Relaxed structures: PuOs2Si2

Films of PuOs2Si2 with (100) faces were cut to different thicknesses. Each has the bulk's composition, and bare surfaces. The in-plane lattice was held at the bulk's, and all atoms relaxed.

PuOs2Si2 (I4/mmm), spin-polarized, relaxed in PBEsol:
{"group": "I4/mmm", "cell": {"a": 4.081, "c": 9.84}, "sites": [["Os", "4d", 0, 0.5, 0.25], ["Pu", "2a", 0, 0, 0], ["Si", "4e", 0, 0, 0.3755]]}

PuOs2Si2 (I4/mmm), spin-polarized, relaxed in LDA:
{"group": "I4/mmm", "cell": {"a": 4.057, "c": 9.754}, "sites": [["Os", "4d", 0, 0.5, 0.25], ["Pu", "2a", 0, 0, 0], ["Si", "4e", 0, 0, 0.3759]]}

The (100) surface of PuOs2Si2 (I4/mmm), 4.1 Å film, spin-polarized, relaxed in PBEsol:
10
Lattice="9.8395 0 0 0 4.0815 0 0 0 15.0408" pbc="T T F"
Si 1.235 2.041 6.118
Si 8.605 2.041 6.118
Os 2.363 0 6.779
Os 7.477 0 6.779
Pu 4.92 2.041 6.938
Pu 0 0 8.103
Os 2.557 2.041 8.261
Os 7.282 2.041 8.261
Si 3.685 0 8.923
Si 6.154 0 8.923

The (100) surface of PuOs2Si2 (I4/mmm), 4.1 Å film, spin-polarized, relaxed in LDA:
10
Lattice="9.7535 0 0 0 4.0576 0 0 0 15.0408" pbc="T T F"
Si 1.231 2.029 6.109
Si 8.523 2.029 6.109
Os 2.341 0 6.779
Os 7.413 0 6.779
Pu 4.877 2.029 6.972
Pu 0 0 8.069
Os 2.536 2.029 8.262
Os 7.217 2.029 8.262
Si 3.646 0 8.931
Si 6.108 0 8.931

The (100) surface of PuOs2Si2 (I4/mmm), 6.1 Å film, spin-polarized, relaxed in PBEsol:
15
Lattice="9.8395 0 0 0 4.0815 0 0 0 17.0816" pbc="T T F"
Si 1.284 2.041 6.444
Si 8.556 2.041 6.444
Pu 4.92 2.041 6.506
Os 2.512 0 6.578
Os 7.328 0 6.578
Pu 0 0 8.541
Si 3.735 0 8.541
Si 6.105 0 8.541
Os 2.468 2.041 8.541
Os 7.372 2.041 8.541
Os 2.512 0 10.504
Os 7.328 0 10.504
Si 1.284 2.041 10.637
Pu 4.92 2.041 10.576
Si 8.556 2.041 10.637

The (100) surface of PuOs2Si2 (I4/mmm), 6.1 Å film, spin-polarized, relaxed in LDA:
15
Lattice="9.7535 0 0 0 4.0576 0 0 0 17.0816" pbc="T T F"
Si 1.278 2.029 6.45
Pu 4.877 2.029 6.522
Si 8.475 2.029 6.45
Os 2.504 0 6.58
Os 7.249 0 6.58
Pu 0 0 8.541
Si 3.7 0 8.541
Si 6.053 0 8.541
Os 2.442 2.029 8.541
Os 7.312 2.029 8.541
Os 2.504 0 10.501
Os 7.249 0 10.501
Si 1.278 2.029 10.631
Pu 4.877 2.029 10.559
Si 8.475 2.029 10.631

The (100) surface of PuOs2Si2 (I4/mmm), 8.2 Å film, spin-polarized, relaxed in PBEsol:
20
Lattice="9.8395 0 0 0 4.0815 0 0 0 19.1225" pbc="T T F"
Si 1.344 2.041 6.424
Si 8.496 2.041 6.424
Pu 4.92 2.041 6.512
Os 2.585 0 6.602
Os 7.254 0 6.602
Pu 0 0 8.35
Os 2.509 2.041 8.546
Os 7.33 2.041 8.546
Si 3.74 0 8.639
Si 6.1 0 8.639
Si 1.18 2.041 10.483
Si 8.66 2.041 10.483
Os 2.41 0 10.577
Os 7.429 0 10.577
Pu 4.92 2.041 10.772
Os 2.334 2.041 12.52
Os 7.505 2.041 12.52
Pu 0 0 12.611
Si 3.576 0 12.699
Si 6.263 0 12.699

The (100) surface of PuOs2Si2 (I4/mmm), 8.2 Å film, spin-polarized, relaxed in LDA:
20
Lattice="9.7535 0 0 0 4.0576 0 0 0 19.1225" pbc="T T F"
Si 1.341 2.029 6.437
Si 8.412 2.029 6.437
Pu 4.877 2.029 6.536
Os 2.584 0 6.614
Os 7.169 0 6.614
Pu 0 0 8.346
Os 2.49 2.029 8.55
Os 7.263 2.029 8.55
Si 3.709 0 8.651
Si 6.045 0 8.651
Si 1.168 2.029 10.471
Si 8.586 2.029 10.471
Os 2.386 0 10.573
Os 7.367 0 10.573
Pu 4.877 2.029 10.777
Os 2.293 2.029 12.509
Os 7.461 2.029 12.509
Pu 0 0 12.586
Si 3.536 0 12.686
Si 6.218 0 12.686
